Computed properties of Ti4Mn2Rh4Au2Al3Ga (Fmm2)

Ti4Mn2Rh4Au2Al3Ga was built from Ti2MnRh2CuGa2 (P-4m2) by replacing Cu by Au, then replacing 75% of the Ga by Al in an ordered pattern.

How was it computed?
The geometry is from r2SCAN (our DFT code, 500 eV cutoff) under symmetry constraints. Values from the hybrid HSE06 (our DFT code) and PBEsol (our DFT code) follow a separate relaxation.

Computing times, on virtual CPUs of a shared AMD EPYC server
Method | k-points | One run
r2SCAN (our DFT code) | 6×6×6 | 3.7 min on 1 CPU
r2SCAN (VASP) | 6×6×6 | not given
PBEsol (our DFT code) | 6×6×6 | 2.3 min on 1 CPU
r2SCAN+rVV10 (our DFT code) | 6×6×6 | 85 s on 2 CPUs
HSE06 (our DFT code) | 6×6×6 | 2.1 min on 12 CPUs
One run is the wall time to compute the 16-atom cell from scratch, at fixed geometry with those k-points, plus any analysis of its bands, orbitals and charges, which differs between methods.

The properties listed below are for a state with no moment on Mn. The formation energy's elemental references include antiferromagnetic fcc Mn. HSE06 tends to make a metal's bands too wide and its moments too large, so a GGA is often nearer to measurement. The density of states is a broadened average over interpolated bands, and can be 20% or more from the value at the Fermi level itself.

Where are the atoms?
The crystal is orthorhombic (Fmm2). Its primitive cell in extended XYZ format, in Å:
16
Lattice="-4.2392 4.2466 0 -4.2392 -4.2466 0 4.2392 0 6.2947" pbc="T T T"
Ti -4.239 -2.123 1.445
Ti -4.239 2.123 1.445
Ti 2.12 0 4.852
Ti -2.12 0 4.847
Mn -0.001 0 0.001
Mn -4.238 0 0.001
Au -2.12 -2.137 3.158
Au -2.12 2.137 3.158
Al 0 2.123 4.792
Al 0 -2.123 4.792
Al -6.359 0 1.505
Ga -2.12 0 1.474
Rh -2.12 2.104 6.286
Rh -2.12 -2.104 6.286
Rh 0.003 0 3.158
Rh -4.242 0 3.158

What does the calculation predict?
Property | Method and value
Formation energy (eV/atom) | r2SCAN gives −0.687, HSE06 gives −0.642, PBEsol gives −0.689
Volume per atom (Å³) | r2SCAN gives 14.16, HSE06 gives 14.08, PBEsol gives 13.96
Density of states within 0.4 eV of E_F (states/eV per atom) | r2SCAN gives 0.37, HSE06 gives 0.26, PBEsol gives 0.46

It has no band gap in r2SCAN. It has none in HSE06 either.

What is known of its stability?
At 0 K, the machine-learned potential PET-OMat-S finds no imaginary vibration in a supercell of 64 atoms.